Relaxed structures: In2AsN

Biaxial strain was applied to In2AsN in the (001) plane. Positive strain is tensile. Indices refer to the conventional cell of the ordered crystal (P-4m2). The atoms and the rest of the lattice relaxed, so that the only stress is the imposed one.

In2AsN (P-4m2), relaxed in r2SCAN+rVV10 (VASP):
{"group": "P-4m2", "cell": {"a": 3.919, "c": 5.509}, "sites": [["As", "1c", 0.5, 0.5, 0.5], ["In", "2g", 0, 0.5, 0.1997], ["N", "1a", 0, 0, 0]]}

In2AsN (P-4m2), relaxed in vdW-DF (SIESTA):
{"group": "P-4m2", "cell": {"a": 4.052, "c": 5.78}, "sites": [["As", "1c", 0.5, 0.5, 0.5], ["In", "2g", 0, 0.5, 0.2023], ["N", "1a", 0, 0, 0]]}

In2AsN (P-4m2), -1% biaxial strain in the (001) plane, relaxed in r2SCAN (VASP):
{"group": "P-4m2", "cell": {"a": 3.888, "c": 5.609}, "sites": [["As", "1c", 0.5, 0.5, 0.5], ["In", "2g", 0, 0.5, 0.2008], ["N", "1a", 0, 0, 0]]}

In2AsN (P-4m2), -1% biaxial strain in the (001) plane, relaxed in PBEsol (ABINIT):
{"group": "P-4m2", "cell": {"a": 3.863, "c": 5.633}, "sites": [["As", "1c", 0.5, 0.5, 0.5], ["In", "2g", 0, 0.5, 0.1997], ["N", "1a", 0, 0, 0]]}

In2AsN (P-4m2), -1% biaxial strain in the (001) plane, relaxed in r2SCAN+rVV10 (VASP):
{"group": "P-4m2", "cell": {"a": 3.88, "c": 5.585}, "sites": [["As", "1c", 0.5, 0.5, 0.5], ["In", "2g", 0, 0.5, 0.2004], ["N", "1a", 0, 0, 0]]}

In2AsN (P-4m2), -1% biaxial strain in the (001) plane, relaxed in vdW-DF (SIESTA):
{"group": "P-4m2", "cell": {"a": 4.012, "c": 5.848}, "sites": [["As", "1c", 0.5, 0.5, 0.5], ["In", "2g", 0, 0.5, 0.2026], ["N", "1a", 0, 0, 0]]}

In2AsN (P-4m2), -2% biaxial strain in the (001) plane, relaxed in r2SCAN (VASP):
{"group": "P-4m2", "cell": {"a": 3.849, "c": 5.682}, "sites": [["As", "1c", 0.5, 0.5, 0.5], ["In", "2g", 0, 0.5, 0.2013], ["N", "1a", 0, 0, 0]]}

In2AsN (P-4m2), -2% biaxial strain in the (001) plane, relaxed in PBEsol (ABINIT):
{"group": "P-4m2", "cell": {"a": 3.824, "c": 5.704}, "sites": [["As", "1c", 0.5, 0.5, 0.5], ["In", "2g", 0, 0.5, 0.2002], ["N", "1a", 0, 0, 0]]}

In2AsN (P-4m2), -2% biaxial strain in the (001) plane, relaxed in r2SCAN+rVV10 (VASP):
{"group": "P-4m2", "cell": {"a": 3.84, "c": 5.662}, "sites": [["As", "1c", 0.5, 0.5, 0.5], ["In", "2g", 0, 0.5, 0.2009], ["N", "1a", 0, 0, 0]]}

In2AsN (P-4m2), -2% biaxial strain in the (001) plane, relaxed in vdW-DF (SIESTA):
{"group": "P-4m2", "cell": {"a": 3.971, "c": 5.915}, "sites": [["As", "1c", 0.5, 0.5, 0.5], ["In", "2g", 0, 0.5, 0.2028], ["N", "1a", 0, 0, 0]]}

In2AsN (P-4m2), -3% biaxial strain in the (001) plane, relaxed in r2SCAN (VASP):
{"group": "P-4m2", "cell": {"a": 3.81, "c": 5.753}, "sites": [["As", "1c", 0.5, 0.5, 0.5], ["In", "2g", 0, 0.5, 0.2017], ["N", "1a", 0, 0, 0]]}

In2AsN (P-4m2), -3% biaxial strain in the (001) plane, relaxed in PBEsol (ABINIT):
{"group": "P-4m2", "cell": {"a": 3.785, "c": 5.777}, "sites": [["As", "1c", 0.5, 0.5, 0.5], ["In", "2g", 0, 0.5, 0.2005], ["N", "1a", 0, 0, 0]]}

In2AsN (P-4m2), -3% biaxial strain in the (001) plane, relaxed in r2SCAN+rVV10 (VASP):
{"group": "P-4m2", "cell": {"a": 3.801, "c": 5.735}, "sites": [["As", "1c", 0.5, 0.5, 0.5], ["In", "2g", 0, 0.5, 0.2014], ["N", "1a", 0, 0, 0]]}

In2AsN (P-4m2), -3% biaxial strain in the (001) plane, relaxed in vdW-DF (SIESTA):
{"group": "P-4m2", "cell": {"a": 3.931, "c": 5.98}, "sites": [["As", "1c", 0.5, 0.5, 0.5], ["In", "2g", 0, 0.5, 0.2032], ["N", "1a", 0, 0, 0]]}

In2AsN (P-4m2), -3% biaxial strain in the (001) plane, other dimensions held, relaxed in r2SCAN (VASP):
{"group": "P-4m2", "cell": {"a": 3.81, "c": 5.536}, "sites": [["As", "1c", 0.5, 0.5, 0.5], ["In", "2g", 0, 0.5, 0.2003], ["N", "1a", 0, 0, 0]]}

In2AsN (P-4m2), -3% biaxial strain in the (001) plane, other dimensions held, relaxed in PBEsol (ABINIT):
{"group": "P-4m2", "cell": {"a": 3.785, "c": 5.559}, "sites": [["As", "1c", 0.5, 0.5, 0.5], ["In", "2g", 0, 0.5, 0.1992], ["N", "1a", 0, 0, 0]]}

In2AsN (P-4m2), -3% biaxial strain in the (001) plane, other dimensions held, relaxed in r2SCAN+rVV10 (VASP):
{"group": "P-4m2", "cell": {"a": 3.801, "c": 5.509}, "sites": [["As", "1c", 0.5, 0.5, 0.5], ["In", "2g", 0, 0.5, 0.1998], ["N", "1a", 0, 0, 0]]}

In2AsN (P-4m2), -3% biaxial strain in the (001) plane, other dimensions held, relaxed in vdW-DF (SIESTA):
{"group": "P-4m2", "cell": {"a": 3.931, "c": 5.779}, "sites": [["As", "1c", 0.5, 0.5, 0.5], ["In", "2g", 0, 0.5, 0.2019], ["N", "1a", 0, 0, 0]]}
